Relaxed structures: IrMn

Biaxial strain was applied to IrMn in the (001) plane. Positive strain is tensile. The atoms and the rest of the lattice relaxed, so that the only stress is the imposed one.

IrMn (P4/mmm), spin-polarized, relaxed in LDA (our DFT code):
{"group": "P4/mmm", "cell": {"a": 2.623, "c": 3.559}, "sites": [["Ir", "1d", 0.5, 0.5, 0.5], ["Mn", "1a", 0, 0, 0]]}

IrMn (P4/mmm), +0.5% biaxial strain in the (001) plane, spin-polarized, relaxed in PBEsol (VASP) (doubtful):
{"group": "P4/mmm", "cell": {"a": 2.674, "c": 3.565}, "sites": [["Ir", "1d", 0.5, 0.5, 0.5], ["Mn", "1a", 0, 0, 0]]}

IrMn (P4/mmm), +0.5% biaxial strain in the (001) plane, spin-polarized, relaxed in LDA (our DFT code):
{"group": "P4/mmm", "cell": {"a": 2.636, "c": 3.546}, "sites": [["Ir", "1d", 0.5, 0.5, 0.5], ["Mn", "1a", 0, 0, 0]]}

IrMn (P4/mmm), +0.5% biaxial strain in the (001) plane, spin-polarized, relaxed in r2SCAN (our DFT code):
{"group": "P4/mmm", "cell": {"a": 2.776, "c": 3.57}, "sites": [["Ir", "1d", 0.5, 0.5, 0.5], ["Mn", "1a", 0, 0, 0]]}

IrMn (P4/mmm), +1% biaxial strain in the (001) plane, spin-polarized, relaxed in PBEsol (VASP) (doubtful):
{"group": "P4/mmm", "cell": {"a": 2.687, "c": 3.55}, "sites": [["Ir", "1d", 0.5, 0.5, 0.5], ["Mn", "1a", 0, 0, 0]]}

IrMn (P4/mmm), +1% biaxial strain in the (001) plane, spin-polarized, relaxed in LDA (our DFT code):
{"group": "P4/mmm", "cell": {"a": 2.649, "c": 3.532}, "sites": [["Ir", "1d", 0.5, 0.5, 0.5], ["Mn", "1a", 0, 0, 0]]}

IrMn (P4/mmm), +1% biaxial strain in the (001) plane, spin-polarized, relaxed in r2SCAN (our DFT code):
{"group": "P4/mmm", "cell": {"a": 2.79, "c": 3.55}, "sites": [["Ir", "1d", 0.5, 0.5, 0.5], ["Mn", "1a", 0, 0, 0]]}

IrMn (P4/mmm), +1.5% biaxial strain in the (001) plane, spin-polarized, relaxed in PBEsol (VASP) (doubtful):
{"group": "P4/mmm", "cell": {"a": 2.7, "c": 3.534}, "sites": [["Ir", "1d", 0.5, 0.5, 0.5], ["Mn", "1a", 0, 0, 0]]}

IrMn (P4/mmm), +1.5% biaxial strain in the (001) plane, spin-polarized, relaxed in LDA (our DFT code):
{"group": "P4/mmm", "cell": {"a": 2.662, "c": 3.517}, "sites": [["Ir", "1d", 0.5, 0.5, 0.5], ["Mn", "1a", 0, 0, 0]]}

IrMn (P4/mmm), +1.5% biaxial strain in the (001) plane, spin-polarized, relaxed in BEEF-vdW (VASP):
{"group": "P4/mmm", "cell": {"a": 2.772, "c": 3.56}, "sites": [["Ir", "1d", 0.5, 0.5, 0.5], ["Mn", "1a", 0, 0, 0]]}

IrMn (P4/mmm), +1.5% biaxial strain in the (001) plane, spin-polarized, relaxed in r2SCAN (our DFT code):
{"group": "P4/mmm", "cell": {"a": 2.804, "c": 3.528}, "sites": [["Ir", "1d", 0.5, 0.5, 0.5], ["Mn", "1a", 0, 0, 0]]}

IrMn (P4/mmm), +1.5% biaxial strain in the (001) plane, other dimensions held, spin-polarized, relaxed in PBEsol (VASP) (doubtful):
{"group": "P4/mmm", "cell": {"a": 2.7, "c": 3.579}, "sites": [["Ir", "1d", 0.5, 0.5, 0.5], ["Mn", "1a", 0, 0, 0]]}

IrMn (P4/mmm), +1.5% biaxial strain in the (001) plane, other dimensions held, spin-polarized, relaxed in LDA (our DFT code):
{"group": "P4/mmm", "cell": {"a": 2.662, "c": 3.559}, "sites": [["Ir", "1d", 0.5, 0.5, 0.5], ["Mn", "1a", 0, 0, 0]]}

IrMn (P4/mmm), +1.5% biaxial strain in the (001) plane, other dimensions held, spin-polarized, relaxed in r2SCAN (our DFT code):
{"group": "P4/mmm", "cell": {"a": 2.804, "c": 3.59}, "sites": [["Ir", "1d", 0.5, 0.5, 0.5], ["Mn", "1a", 0, 0, 0]]}
